Relaxed structures: VAl3

The amount of Zr in VAl3 was varied, by putting it in place of one Al atom (site 2 of 2) in cells of 36, 20 and 8 atoms. In each cell the atoms and the lattice relaxed.

VAl3 (I4/mmm), relaxed in LAK (VASP):
{"group": "I4/mmm", "cell": {"a": 3.758, "c": 8.269}, "sites": [["Al", "2b", 0, 0, 0.5], ["Al", "4d", 0, 0.5, 0.25], ["V", "2a", 0, 0, 0]]}

Zr substituting for Al (site 2 of 2) in VAl3 (I4/mmm), 3.7% Zr, relaxed in r2SCAN (our DFT code):
{"group": "I-4m2", "cell": {"a": 11.336, "c": 8.284}, "sites": [["Al", "2b", 0, 0, 0.5], ["Al", "2d", 0, 0.5, 0.75], ["Al", "8g", 0.1663, 0.1663, 0], ["Al", "8h", 0.1659, 0.3341, 0.75], ["Al", "8h", 0.1717, 0.3283, 0.25], ["Al", "8i", 0, 0.1651, 0.7511], ["Al", "8i", 0, 0.1688, 0.2519], ["Al", "8i", 0, 0.3313, 0.5034], ["V", "2a", 0, 0, 0], ["V", "8g", 0.1662, 0.1662, 0.5], ["V", "8i", 0, 0.3319, 0.9992], ["Zr", "2c", 0, 0.5, 0.25]]}

Zr substituting for Al (site 2 of 2) in VAl3 (I4/mmm), 3.7% Zr, relaxed in PBEsol (our DFT code):
{"group": "I-4m2", "cell": {"a": 11.309, "c": 8.287}, "sites": [["Al", "2b", 0, 0, 0.5], ["Al", "2d", 0, 0.5, 0.75], ["Al", "8g", 0.1663, 0.1663, 0], ["Al", "8h", 0.1657, 0.3343, 0.75], ["Al", "8h", 0.1715, 0.3285, 0.25], ["Al", "8i", 0, 0.1652, 0.7511], ["Al", "8i", 0, 0.1686, 0.2521], ["Al", "8i", 0, 0.3317, 0.5024], ["V", "2a", 0, 0, 0], ["V", "8g", 0.1663, 0.1663, 0.5], ["V", "8i", 0, 0.3319, 0.9999], ["Zr", "2c", 0, 0.5, 0.25]]}

Zr substituting for Al (site 2 of 2) in VAl3 (I4/mmm), 3.7% Zr, relaxed in HSE06 (our DFT code):
{"group": "I-4m2", "cell": {"a": 11.315, "c": 8.28}, "sites": [["Al", "2b", 0, 0, 0.5], ["Al", "2d", 0, 0.5, 0.75], ["Al", "8g", 0.1664, 0.1664, 0], ["Al", "8h", 0.1662, 0.3338, 0.75], ["Al", "8h", 0.1714, 0.3286, 0.25], ["Al", "8i", 0, 0.1653, 0.751], ["Al", "8i", 0, 0.1685, 0.2519], ["Al", "8i", 0, 0.3311, 0.5027], ["V", "2a", 0, 0, 0], ["V", "8g", 0.1661, 0.1661, 0.5], ["V", "8i", 0, 0.3324, 0.9996], ["Zr", "2c", 0, 0.5, 0.25]]}

Zr substituting for Al (site 2 of 2) in VAl3 (I4/mmm), 6.67% Zr, relaxed in r2SCAN (our DFT code):
{"group": "I-4", "cell": {"a": 8.498, "c": 8.334}, "sites": [["Al", "2b", 0, 0, 0.5], ["Al", "2c", 0, 0.5, 0.25], ["Al", "8g", 0.0989, 0.7013, 0.0036], ["Al", "8g", 0.1024, 0.1897, 0.7489], ["Al", "8g", 0.1053, 0.1994, 0.2484], ["V", "2a", 0, 0, 0], ["V", "8g", 0.0985, 0.7017, 0.4996], ["Zr", "2d", 0, 0.5, 0.75]]}

Zr substituting for Al (site 2 of 2) in VAl3 (I4/mmm), 6.67% Zr, relaxed in PBEsol (our DFT code):
{"group": "I-4", "cell": {"a": 8.477, "c": 8.328}, "sites": [["Al", "2b", 0, 0, 0.5], ["Al", "2c", 0, 0.5, 0.25], ["Al", "8g", 0.0989, 0.7009, 0.0027], ["Al", "8g", 0.1021, 0.1904, 0.7489], ["Al", "8g", 0.1047, 0.1999, 0.2483], ["V", "2a", 0, 0, 0], ["V", "8g", 0.0986, 0.7016, 0.5005], ["Zr", "2d", 0, 0.5, 0.75]]}

Zr substituting for Al (site 2 of 2) in VAl3 (I4/mmm), 6.67% Zr, relaxed in HSE06 (our DFT code):
{"group": "I-4", "cell": {"a": 8.486, "c": 8.327}, "sites": [["Al", "2b", 0, 0, 0.5], ["Al", "2c", 0, 0.5, 0.25], ["Al", "8g", 0.0989, 0.7014, 0.0025], ["Al", "8g", 0.1027, 0.1904, 0.7491], ["Al", "8g", 0.1048, 0.1992, 0.2484], ["V", "2a", 0, 0, 0], ["V", "8g", 0.098, 0.701, 0.4997], ["Zr", "2d", 0, 0.5, 0.75]]}

Zr substituting for Al (site 2 of 2) in VAl3 (I4/mmm), 16.7% Zr, relaxed in r2SCAN (our DFT code):
8
Lattice="-1.9452 -1.9452 4.2403 1.9452 1.9452 4.2403 -3.8683 3.8683 0" pbc="T T T"
Al -1.919 1.919 0
V -3.856 3.856 0
Al -1.94 -0.006 2.12
Al -3.874 1.929 2.12
Zr 0.006 1.94 2.12
Al -1.929 3.874 2.12
Al -0.015 0.015 4.24
V -1.946 1.946 4.24

Zr substituting for Al (site 2 of 2) in VAl3 (I4/mmm), 16.7% Zr, relaxed in PBEsol (our DFT code):
8
Lattice="-1.9386 -1.9386 4.2303 1.9386 1.9386 4.2303 -3.8483 3.8483 0" pbc="T T T"
Al -1.906 1.906 0
V -3.838 3.838 0
Al -1.931 -0.007 2.115
Al -3.856 1.917 2.115
Zr 0.007 1.931 2.115
Al -1.917 3.856 2.115
Al -0.018 0.018 4.23
V -1.934 1.934 4.23

Zr substituting for Al (site 2 of 2) in VAl3 (I4/mmm), 16.7% Zr, relaxed in LDA (Quantum ESPRESSO):
8
Lattice="-1.9207 -1.9207 4.1923 1.9207 1.9207 4.1923 -3.812 3.812 0" pbc="T T T"
Al -1.89 1.89 0
V -3.802 3.802 0
Al -1.913 -0.007 2.096
Al -3.819 1.899 2.096
Zr 0.007 1.913 2.096
Al -1.899 3.819 2.096
Al -0.016 0.016 4.192
V -1.916 1.916 4.192

Zr substituting for Al (site 2 of 2) in VAl3 (I4/mmm), 16.7% Zr, relaxed in LAK (VASP):
8
Lattice="-1.957 -1.957 4.2688 1.957 1.957 4.2688 -3.8983 3.8983 0" pbc="T T T"
Al -1.933 1.933 0
V -3.879 3.879 0
Al -1.953 -0.004 2.134
Al -3.902 1.945 2.134
Zr 0.004 1.953 2.134
Al -1.945 3.902 2.134
Al -0.016 0.016 4.269
V -1.968 1.968 4.269

Zr substituting for Al (site 2 of 2) in VAl3 (I4/mmm), 16.7% Zr, relaxed in HSE06 (our DFT code):
8
Lattice="-1.9407 -1.9407 4.2253 1.9407 1.9407 4.2253 -3.8789 3.8789 0" pbc="T T T"
Al -1.922 1.922 0
V -3.868 3.868 0
Al -1.94 -0.001 2.113
Al -3.88 1.939 2.113
Zr 0.001 1.94 2.113
Al -1.939 3.88 2.113
Al -0.017 0.017 4.225
V -1.951 1.951 4.225
